Relaxed structures: Ti2WMoSi4

The amount of Ge in strained Ti2WMoSi4 was varied, by putting it in place of one Si atom (next to 1 Mo, 6 Si, 4 Ti and 1 W) in cells of 32, 16 and 8 atoms. In each cell the atoms and the lattice normal to the strained plane relaxed.

Ti2WMoSi4 (Pmm2), under +1.5% of biaxial strain in the (001) plane (on the ordered crystal's own axes), relaxed in PBEsol:
{"group": "Pmm2", "cell": {"a": 3.095, "b": 8.126, "c": 4.619}, "sites": [["Mo", "1a", 0, 0, 0.9808], ["Si", "2g", 0, 0.2498, 0.625], ["Si", "2h", 0.5, 0.2495, 0.1165], ["Ti", "1c", 0.5, 0, 0.4816], ["Ti", "1d", 0.5, 0.5, 0.4804], ["W", "1b", 0, 0.5, 0.9803]]}

Ge substituting for Si (next to 1 Mo, 6 Si, 4 Ti and 1 W) in Ti2WMoSi4 (Pmm2), under +1.5% of biaxial strain in the (001) plane (on the ordered crystal's own axes), 6.25% Ge, relaxed in PBEsol:
32
Lattice="-6.1902 0.0003 -4.6428 6.1902 0.0003 -4.6428 0 -8.1262 0.0005" pbc="T T T"
Ti -1.555 -8.113 -7.064
Ti 1.555 -8.113 -7.064
Ti -1.553 -4.074 -7.067
Ti 1.553 -4.074 -7.067
Si -3.094 -6.096 -6.378
Si 0 -6.096 -6.371
Si 3.094 -6.096 -6.378
Si -3.085 -2.03 -6.383
Ge 0 -2.027 -6.424
Si 3.085 -2.03 -6.383
Mo -3.088 -8.125 -4.74
Mo 0 -8.12 -4.715
Mo 3.088 -8.125 -4.74
W -3.087 -4.065 -4.742
W 0 -4.07 -4.716
W 3.087 -4.065 -4.742
Si -4.641 -6.097 -4.109
Si -1.54 -6.099 -4.091
Si 1.54 -6.099 -4.091
Si 4.641 -6.097 -4.109
Si -4.61 -2.028 -4.128
Si -1.55 -2.028 -4.062
Si 1.55 -2.028 -4.062
Si 4.61 -2.028 -4.128
Ti -1.546 -8.121 -2.402
Ti 1.546 -8.121 -2.402
Ti -1.546 -4.068 -2.409
Ti 1.546 -4.068 -2.409
Si 0 -6.096 -1.72
Si 0 -2.03 -1.733
W 0 -4.059 -0.097
Mo 0 -0.004 -0.095

Ge substituting for Si (next to 1 Mo, 6 Si, 4 Ti and 1 W) in Ti2WMoSi4 (Pmm2), under +1.5% of biaxial strain in the (001) plane (on the ordered crystal's own axes), 12.5% Ge, relaxed in PBEsol:
16
Lattice="-3.0951 0.0007 -4.6607 3.0951 0.0007 -4.6607 0 -8.1262 0.0012" pbc="T T T"
Ge 0 -2.028 -6.466
Si 0 -6.095 -6.412
Mo 0 -8.105 -4.742
W 0 -4.083 -4.743
Si -1.553 -6.098 -4.117
Si 1.553 -6.098 -4.117
Si -1.508 -2.028 -4.108
Si 1.508 -2.028 -4.108
Ti -1.537 -8.108 -2.422
Ti 1.537 -8.108 -2.422
Ti -1.539 -4.08 -2.426
Ti 1.539 -4.08 -2.426
Si 0 -6.096 -1.703
Si 0 -2.03 -1.728
W 0 -4.05 -0.098
Mo 0 -0.013 -0.095

Ge substituting for Si (next to 1 Mo, 6 Si, 4 Ti and 1 W) in Ti2WMoSi4 (Pmm2), under +1.5% of biaxial strain in the (001) plane (on the ordered crystal's own axes), 25% Ge, relaxed in PBEsol:
8
Lattice="-3.0951 0 0 0 0.0016 -4.6893 0 -8.1262 0.0028" pbc="T T T"
Si -1.548 -6.098 -4.15
Si -1.548 -2.027 -4.131
Ti -1.548 -8.089 -2.441
Ti -1.548 -4.097 -2.444
Ge 0 -2.027 -1.795
Si 0 -6.096 -1.714
Mo 0 -8.119 -0.081
W 0 -4.071 -0.083
